Relaxed structures: Mg2Zn3S2Se3

Biaxial strain was applied to Mg2Zn3S2Se3 in the (010) plane. Positive strain is tensile. Indices refer to the conventional cell of the ordered crystal (Imm2). The atoms and the rest of the lattice relaxed, so that the only stress is the imposed one.

Mg2Zn3S2Se3 (Imm2), relaxed in HSE06:
{"group": "Imm2", "cell": {"a": 4.01, "b": 4.02, "c": 28.537}, "sites": [["Mg", "2a", 0, 0, 0.2095], ["Mg", "2a", 0, 0, 0.5994], ["S", "2b", 0, 0.5, 0.2587], ["S", "2b", 0, 0.5, 0.8487], ["Se", "2b", 0, 0.5, 0.044], ["Se", "2b", 0, 0.5, 0.4437], ["Se", "2b", 0, 0.5, 0.6543], ["Zn", "2a", 0, 0, 0.3938], ["Zn", "2a", 0, 0, 0.8039], ["Zn", "2a", 0, 0, 0.994]]}

Mg2Zn3S2Se3 (Imm2), -1% biaxial strain in the (010) plane, relaxed in HSE06:
{"group": "Imm2", "cell": {"a": 3.97, "b": 4.052, "c": 28.252}, "sites": [["Mg", "2a", 0, 0, 0.2099], ["Mg", "2a", 0, 0, 0.5998], ["S", "2b", 0, 0.5, 0.2584], ["S", "2b", 0, 0.5, 0.8483], ["Se", "2b", 0, 0.5, 0.0438], ["Se", "2b", 0, 0.5, 0.4433], ["Se", "2b", 0, 0.5, 0.6541], ["Zn", "2a", 0, 0, 0.394], ["Zn", "2a", 0, 0, 0.8042], ["Zn", "2a", 0, 0, 0.9943]]}

Mg2Zn3S2Se3 (Imm2), -1% biaxial strain in the (010) plane, relaxed in PBEsol:
{"group": "Imm2", "cell": {"a": 3.93, "b": 4.016, "c": 28.079}, "sites": [["Mg", "2a", 0, 0, 0.2107], ["Mg", "2a", 0, 0, 0.5992], ["S", "2b", 0, 0.5, 0.2599], ["S", "2b", 0, 0.5, 0.8487], ["Se", "2b", 0, 0.5, 0.0423], ["Se", "2b", 0, 0.5, 0.4428], ["Se", "2b", 0, 0.5, 0.6541], ["Zn", "2a", 0, 0, 0.3939], ["Zn", "2a", 0, 0, 0.8051], ["Zn", "2a", 0, 0, 0.9933]]}

Mg2Zn3S2Se3 (Imm2), -1% biaxial strain in the (010) plane, relaxed in r2SCAN:
{"group": "Imm2", "cell": {"a": 3.953, "b": 4.036, "c": 28.134}, "sites": [["Mg", "2a", 0, 0, 0.2102], ["Mg", "2a", 0, 0, 0.5994], ["S", "2b", 0, 0.5, 0.2592], ["S", "2b", 0, 0.5, 0.8486], ["Se", "2b", 0, 0.5, 0.0431], ["Se", "2b", 0, 0.5, 0.443], ["Se", "2b", 0, 0.5, 0.6541], ["Zn", "2a", 0, 0, 0.394], ["Zn", "2a", 0, 0, 0.8047], ["Zn", "2a", 0, 0, 0.9938]]}

Mg2Zn3S2Se3 (Imm2), +1% biaxial strain in the (010) plane, relaxed in HSE06:
{"group": "Imm2", "cell": {"a": 3.99, "b": 4.05, "c": 28.822}, "sites": [["Mg", "2b", 0, 0.5, 0.4009], ["Mg", "2b", 0, 0.5, 0.7909], ["S", "2a", 0, 0, 0.241], ["S", "2a", 0, 0, 0.651], ["Se", "2a", 0, 0, 0.056], ["Se", "2a", 0, 0, 0.4557], ["Se", "2a", 0, 0, 0.8455], ["Zn", "2b", 0, 0.5, 0.0063], ["Zn", "2b", 0, 0.5, 0.1963], ["Zn", "2b", 0, 0.5, 0.6064]]}

Mg2Zn3S2Se3 (Imm2), +1% biaxial strain in the (010) plane, relaxed in PBEsol:
{"group": "Imm2", "cell": {"a": 3.952, "b": 4.009, "c": 28.646}, "sites": [["Mg", "2b", 0, 0.5, 0.4016], ["Mg", "2b", 0, 0.5, 0.7901], ["S", "2a", 0, 0, 0.2394], ["S", "2a", 0, 0, 0.6506], ["Se", "2a", 0, 0, 0.0565], ["Se", "2a", 0, 0, 0.4572], ["Se", "2a", 0, 0, 0.8454], ["Zn", "2b", 0, 0.5, 0.0074], ["Zn", "2b", 0, 0.5, 0.1954], ["Zn", "2b", 0, 0.5, 0.6066]]}

Mg2Zn3S2Se3 (Imm2), +1% biaxial strain in the (010) plane, relaxed in r2SCAN:
{"group": "Imm2", "cell": {"a": 3.974, "b": 4.033, "c": 28.703}, "sites": [["Mg", "2a", 0, 0, 0.4013], ["Mg", "2a", 0, 0, 0.7905], ["S", "2b", 0, 0.5, 0.2402], ["S", "2b", 0, 0.5, 0.6507], ["Se", "2b", 0, 0.5, 0.0563], ["Se", "2b", 0, 0.5, 0.4564], ["Se", "2b", 0, 0.5, 0.8455], ["Zn", "2a", 0, 0, 0.0069], ["Zn", "2a", 0, 0, 0.1958], ["Zn", "2a", 0, 0, 0.6065]]}

Mg2Zn3S2Se3 (Imm2), +2% biaxial strain in the (010) plane, relaxed in HSE06:
{"group": "Imm2", "cell": {"a": 3.962, "b": 4.09, "c": 29.108}, "sites": [["Mg", "2a", 0, 0, 0.4012], ["Mg", "2a", 0, 0, 0.7912], ["S", "2b", 0, 0.5, 0.2408], ["S", "2b", 0, 0.5, 0.6507], ["Se", "2b", 0, 0.5, 0.0557], ["Se", "2b", 0, 0.5, 0.4555], ["Se", "2b", 0, 0.5, 0.8453], ["Zn", "2a", 0, 0, 0.0066], ["Zn", "2a", 0, 0, 0.1965], ["Zn", "2a", 0, 0, 0.6065]]}

Mg2Zn3S2Se3 (Imm2), +2% biaxial strain in the (010) plane, relaxed in PBEsol:
{"group": "Imm2", "cell": {"a": 3.923, "b": 4.049, "c": 28.93}, "sites": [["Mg", "2b", 0, 0.5, 0.4019], ["Mg", "2b", 0, 0.5, 0.7904], ["S", "2a", 0, 0, 0.2391], ["S", "2a", 0, 0, 0.6503], ["Se", "2a", 0, 0, 0.0562], ["Se", "2a", 0, 0, 0.4569], ["Se", "2a", 0, 0, 0.8452], ["Zn", "2b", 0, 0.5, 0.0076], ["Zn", "2b", 0, 0.5, 0.1956], ["Zn", "2b", 0, 0.5, 0.6068]]}

Mg2Zn3S2Se3 (Imm2), +2% biaxial strain in the (010) plane, relaxed in r2SCAN:
{"group": "Imm2", "cell": {"a": 3.946, "b": 4.073, "c": 28.987}, "sites": [["Mg", "2a", 0, 0, 0.4015], ["Mg", "2a", 0, 0, 0.7909], ["S", "2b", 0, 0.5, 0.24], ["S", "2b", 0, 0.5, 0.6505], ["Se", "2b", 0, 0.5, 0.056], ["Se", "2b", 0, 0.5, 0.4562], ["Se", "2b", 0, 0.5, 0.8453], ["Zn", "2a", 0, 0, 0.0071], ["Zn", "2a", 0, 0, 0.196], ["Zn", "2a", 0, 0, 0.6067]]}

Mg2Zn3S2Se3 (Imm2), +2% biaxial strain in the (010) plane, other dimensions held, relaxed in HSE06:
{"group": "Imm2", "cell": {"a": 4.02, "b": 4.09, "c": 29.108}, "sites": [["Mg", "2a", 0, 0, 0.401], ["Mg", "2a", 0, 0, 0.7909], ["S", "2b", 0, 0.5, 0.241], ["S", "2b", 0, 0.5, 0.651], ["Se", "2b", 0, 0.5, 0.056], ["Se", "2b", 0, 0.5, 0.4558], ["Se", "2b", 0, 0.5, 0.8455], ["Zn", "2a", 0, 0, 0.0064], ["Zn", "2a", 0, 0, 0.1962], ["Zn", "2a", 0, 0, 0.6063]]}

Mg2Zn3S2Se3 (Imm2), +2% biaxial strain in the (010) plane, other dimensions held, relaxed in PBEsol:
{"group": "Imm2", "cell": {"a": 3.983, "b": 4.049, "c": 28.93}, "sites": [["Mg", "2b", 0, 0.5, 0.4017], ["Mg", "2b", 0, 0.5, 0.7901], ["S", "2a", 0, 0, 0.2393], ["S", "2a", 0, 0, 0.6505], ["Se", "2a", 0, 0, 0.0565], ["Se", "2a", 0, 0, 0.4573], ["Se", "2a", 0, 0, 0.8454], ["Zn", "2b", 0, 0.5, 0.0074], ["Zn", "2b", 0, 0.5, 0.1953], ["Zn", "2b", 0, 0.5, 0.6065]]}

Mg2Zn3S2Se3 (Imm2), +2% biaxial strain in the (010) plane, other dimensions held, relaxed in r2SCAN:
{"group": "Imm2", "cell": {"a": 4.004, "b": 4.073, "c": 28.987}, "sites": [["Mg", "2b", 0, 0.5, 0.4013], ["Mg", "2b", 0, 0.5, 0.7906], ["S", "2a", 0, 0, 0.2402], ["S", "2a", 0, 0, 0.6507], ["Se", "2a", 0, 0, 0.0563], ["Se", "2a", 0, 0, 0.4565], ["Se", "2a", 0, 0, 0.8455], ["Zn", "2b", 0, 0.5, 0.0069], ["Zn", "2b", 0, 0.5, 0.1957], ["Zn", "2b", 0, 0.5, 0.6064]]}
